Relaxed structures: YWO4

In YWO4, every Y atom was replaced by La or Gd. Each began in the structure of YWO4, and the atoms and the lattice relaxed within its symmetry.

YWO4 (Cmmm), relaxed in PBEsol (VASP):
{"group": "Cmmm", "cell": {"a": 6.793, "b": 6.916, "c": 3.289}, "sites": [["O", "4h", 0.2208, 0, 0.5], ["O", "4i", 0, 0.3255, 0], ["W", "2c", 0, 0.5, 0.5], ["Y", "2a", 0, 0, 0]]}

YWO4 (Cmmm), relaxed in LDA (GPAW):
{"group": "Cmmm", "cell": {"a": 6.716, "b": 6.826, "c": 3.257}, "sites": [["O", "4h", 0.2209, 0, 0.5], ["O", "4i", 0, 0.3262, 0], ["W", "2c", 0, 0.5, 0.5], ["Y", "2a", 0, 0, 0]]}

LaWO4 (Cmmm), relaxed in LDA (GPAW):
{"group": "Cmmm", "cell": {"a": 7.076, "b": 7.096, "c": 3.321}, "sites": [["La", "2a", 0, 0, 0], ["O", "4g", 0.1659, 0.5, 0], ["O", "4j", 0, 0.238, 0.5], ["W", "2c", 0, 0.5, 0.5]]}

LaWO4 (Cmmm), relaxed in r2SCAN (VASP):
{"group": "Cmmm", "cell": {"a": 7.154, "b": 7.197, "c": 3.375}, "sites": [["La", "2a", 0, 0, 0], ["O", "4h", 0.2368, 0, 0.5], ["O", "4i", 0, 0.3333, 0], ["W", "2c", 0, 0.5, 0.5]]}

GdWO4 (Cmmm), spin-polarized, relaxed in r2SCAN (VASP):
{"group": "Cmmm", "cell": {"a": 6.894, "b": 7.012, "c": 3.326}, "sites": [["Gd", "2a", 0, 0, 0], ["O", "4h", 0.2256, 0, 0.5], ["O", "4i", 0, 0.3279, 0], ["W", "2c", 0, 0.5, 0.5]]}
